Tetragonal SrAuMnAs2 from first principles

SrAuMnAs2 was derived from SrCuMnAs2 (I-4m2; itself made from BaCu2As2 by substitution) by replacing Cu by Au.

We optimised the atoms and lattice with plane-wave r2SCAN in VASP, keeping the symmetry. For comparison we relaxed it with PBEsol (GPAW) and the machine-learned potential SevenNet-0.

Computing times, on virtual CPUs of a shared Intel Xeon server
Method | k-points | One run
r2SCAN (VASP) | 10×10×10 | not given
r2SCAN (GPAW) | 10×10×10 | 12 min on 8 CPUs
PBEsol (GPAW) | 10×10×10 | 3 min on 8 CPUs
LAK (VASP) | 10×10×10 | not given
SevenNet-0 | n/a | under 1 s on 1 CPU
One run is the wall time to compute the 5-atom cell from scratch, at fixed geometry with those k-points, plus any analysis of its bands, orbitals and charges, which differs between methods.

A machine-learned potential finds that this structure, once disturbed, distorts and gains at least 16 meV per atom. r2SCAN tends to overstate a metal's moments. The formation energy's elemental references include antiferromagnetic fcc Mn. The density of states is a broadened average over interpolated bands, and can be 20% or more from the value at the Fermi level itself. Bulk SrAuMnAs2 was computed with parallel spins. At its relaxed geometry under PBEsol, one antiparallel start ends about 50 meV per magnetic atom higher, and no other order was tried.

The crystal is tetragonal (I-4m2). Its primitive cell in extended XYZ format, in Å:
5
Lattice="0 -4.1799 0 -4.1799 0 0 2.0899 -2.0899 -6.3118" pbc="T T T"
Mn 0 -2.09 -3.156
Au -2.09 -4.18 -3.156
As 0 -4.18 -4.739
As -2.09 -2.09 -1.573
Sr 0 0 0

Formation energy (eV/atom): r2SCAN gives −0.721, PBEsol gives −0.484, SevenNet-0 gives −0.534
Spin moment per atom (μB): r2SCAN gives 0.83, PBEsol gives 0.80
Volume per atom (Å³): r2SCAN gives 22.06, PBEsol gives 21.03, SevenNet-0 gives 22.47
Density of states at E_F (states/eV per atom): r2SCAN gives 0.25, PBEsol gives 0.27

It has no band gap in r2SCAN, and the states at the Fermi level are mainly As p and Mn d.

At 0 K, SevenNet-0 finds it unstable, with imaginary vibration at the zone centre (down to 40i cm⁻¹).